Computed properties of Ba2LaRu3O9 (P-3m1)

This crystal was built from Ba2LaFe3O9 (P-3m1) by replacing Fe by Ru.

LDA: plane-wave DFT (VASP), gave the structure
PET-OMat-S: machine-learned potential, relaxed for itself
SCAN: meta-GGA DFT (VASP), at the LDA geometry

Computing times, on virtual CPUs of a shared server
Method | k-points | One run
LDA (VASP) | 7×7×5 | 3.8 min on 8 CPUs
SCAN (VASP) | 7×7×5 | 10 min on 8 CPUs
PET-OMat-S | n/a | under 1 s on 1 CPU
One run is the wall time to compute the 15-atom cell from scratch, at fixed geometry with those k-points, plus any analysis of its bands, orbitals and charges, which differs between methods.

A machine-learned potential finds that this structure, once disturbed, distorts and gains at least 15 meV per atom. LDA often misses the gap of magnetic compounds like this one. Bulk Ba2LaRu3O9 was computed with parallel spins. At its relaxed geometry under LDA, one antiparallel start ends within 15 meV per magnetic atom, so the true order is left open. A review of the runs doubts the spin moment per atom from SCAN (VASP), as the run may have ended in a false, metastable or unconverged electronic or spin state.

Property | Method and value
Formation energy (eV/atom) | LDA gives −2.264
Spin moment per atom (μB) | LDA gives 0.09, SCAN gives 0.00
Volume per atom (Å³) | LDA gives 12.15, PET-OMat-S gives 13.07
Bulk modulus (GPa) | PET-OMat-S gives 159

It has no band gap in LDA, and the states at the Fermi level are mainly Ru d and O p. Local-orbital revPBE in the program SIESTA disagrees on the spin moment per atom, giving 0.28 μB.

At 0 K, PET-OMat-S finds it unstable, with imaginary vibration at the zone centre (down to 175i cm⁻¹).

data_Ba2LaRu3O9
_symmetry_space_group_name_H-M 'P-3m1'
_symmetry_Int_Tables_number 164
_cell_length_a 5.579
_cell_length_b 5.579
_cell_length_c 6.763
_cell_angle_alpha 90
_cell_angle_beta 90
_cell_angle_gamma 120
loop_
_atom_site_label
_atom_site_fract_x
_atom_site_fract_y
_atom_site_fract_z
O1 0.1586 0.3172 0.3156
O2 0 0.5 0
Ru1 0 0 0.5
Ru2 0.3333 0.6667 0.1683
Ba1 0.6667 0.3333 0.333
La1 0 0 0